Relaxed structures: BaRuN3

The crystal structure of BaRuN3 was changed from Pmc21 to Cmcm or C2/m. The composition was held, and the atoms and the lattice relaxed within each structure's symmetry.

BaRuN3 (Pmc21), unstable to distortion according to a learned potential, relaxed in PBEsol (Quantum ESPRESSO):
{"group": "Pmc2_1", "cell": {"a": 3.935, "b": 7.505, "c": 5.989}, "sites": [["Ba", "2a", 0, 0.2205, 0.0815], ["N", "2b", 0.5, 0.013, 0.8198], ["N", "2b", 0.5, 0.3765, 0.4613], ["N", "2b", 0.5, 0.4662, 0.9512], ["Ru", "2b", 0.5, 0.1431, 0.5635]]}

BaRuN3 (Pmc21), unstable to distortion according to a learned potential, relaxed in OFR2 (VASP):
{"group": "Pmc2_1", "cell": {"a": 3.94, "b": 7.43, "c": 5.99}, "sites": [["Ba", "2a", 0, 0.2232, 0.0882], ["N", "2b", 0.5, 0.0169, 0.8274], ["N", "2b", 0.5, 0.3779, 0.4548], ["N", "2b", 0.5, 0.4614, 0.9396], ["Ru", "2b", 0.5, 0.1454, 0.5675]]}

BaRuN3 (Pmc21), unstable to distortion according to a learned potential, relaxed in vdW-DF-cx (SIESTA):
{"group": "Pmc2_1", "cell": {"a": 3.925, "b": 7.427, "c": 5.991}, "sites": [["Ba", "2a", 0, 0.226, 0.0928], ["N", "2b", 0.5, 0.0201, 0.8355], ["N", "2b", 0.5, 0.3789, 0.4496], ["N", "2b", 0.5, 0.4581, 0.9274], ["Ru", "2b", 0.5, 0.1479, 0.5721]]}

BaRuN3 (Cmcm), relaxed in PBEsol (Quantum ESPRESSO):
{"group": "Cmcm", "cell": {"a": 4.152, "b": 13.098, "c": 5.761}, "sites": [["Ba", "4c", 0, 0.3717, 0.75], ["N", "4a", 0, 0, 0], ["N", "8g", 0.15, 0.3104, 0.25], ["Ru", "4c", 0, 0.089, 0.75]]}

BaRuN3 (Cmcm), relaxed in OFR2 (VASP):
{"group": "Cmcm", "cell": {"a": 4.146, "b": 13.134, "c": 5.763}, "sites": [["Ba", "4c", 0, 0.3718, 0.75], ["N", "4a", 0, 0, 0], ["N", "8g", 0.1519, 0.309, 0.25], ["Ru", "4c", 0, 0.0891, 0.75]]}

BaRuN3 (Cmcm), relaxed in vdW-DF-cx (SIESTA):
{"group": "Cmcm", "cell": {"a": 4.169, "b": 13.164, "c": 5.788}, "sites": [["Ba", "4c", 0, 0.373, 0.75], ["N", "4a", 0, 0, 0], ["N", "8g", 0.1532, 0.3083, 0.25], ["Ru", "4c", 0, 0.0898, 0.75]]}

BaRuN3 (C2/m), relaxed in PBEsol (Quantum ESPRESSO):
{"group": "C2/m", "cell": {"a": 11.317, "b": 4.855, "c": 6.994, "beta": 90.46}, "sites": [["Ba", "4i", 0.181, 0, 0.2895], ["N", "4i", 0.1003, 0.5, 0.9077], ["N", "4i", 0.124, 0.5, 0.4794], ["N", "4i", 0.1244, 0.5, 0.0752], ["Ru", "4i", 0.0146, 0.5, 0.6825]]}

BaRuN3 (C2/m), relaxed in vdW-DF-cx (SIESTA):
{"group": "C2/m", "cell": {"a": 11.43, "b": 4.775, "c": 7.135, "beta": 91.92}, "sites": [["Ba", "4i", 0.1805, 0, 0.2799], ["N", "4i", 0.1, 0.5, 0.9056], ["N", "4i", 0.1237, 0.5, 0.4765], ["N", "4i", 0.1316, 0.5, 0.0724], ["Ru", "4i", 0.0185, 0.5, 0.6766]]}
